Crystal record: RuNiSi2 (P4/mmm)

The starting structure is that of CoAl (Pm-3m), with Al replaced by Si and Co replaced by equal parts of Ru and Ni in one ordered arrangement.

PBEsol: plane-wave DFT (VASP), gave the structure
PET-OMat-S: machine-learned potential, relaxed for itself

Computing times, on virtual CPUs of a shared server
Method | k-points | One run
PBEsol (VASP) | 12×12×6 | 42 s on 1 CPU
PET-OMat-S | n/a | under 1 s on 1 CPU
One run is the wall time to compute the 4-atom cell from scratch, at fixed geometry with those k-points, plus any analysis of its bands, orbitals and charges, which differs between methods.

The density of states is a broadened average over interpolated bands, and can be 20% or more from the value at the Fermi level itself. The properties listed below are for a state with no moment on Ni. The Fermi velocity is from interpolated bands, which at times puts it 10 to 20% too low.

{"space_group": "P4/mmm (No. 123)", "abc_angstrom": [2.909, 2.909, 5.514], "angles": [90, 90, 90], "sites": [["Si", "2g", 0, 0, 0.2349], ["Ni", "1c", 0.5, 0.5, 0], ["Ru", "1d", 0.5, 0.5, 0.5]]}

Formation energy (eV/atom): PBEsol gives −0.543, PET-OMat-S gives −0.429
Volume per atom (Å³): PBEsol gives 11.66, PET-OMat-S gives 12.01
Bulk modulus (GPa): PBEsol gives 239, PET-OMat-S gives 208
Density of states at E_F (states/eV per atom): PBEsol gives 0.34
Shear modulus (GPa): PBEsol gives 81, PET-OMat-S gives 66
Debye temperature from elasticity (K): PBEsol gives 480, PET-OMat-S gives 435
Highest phonon at Γ (cm⁻¹): PBEsol gives 451, PET-OMat-S gives 434
Mean Fermi velocity (10⁵ m/s): PBEsol gives 4.8

It has no band gap in PBEsol.

At 0 K, PBEsol finds no imaginary vibration at the zone centre, though PET-OMat-S finds it unstable, with imaginary vibration in a supercell of 16 atoms (down to 74i cm⁻¹).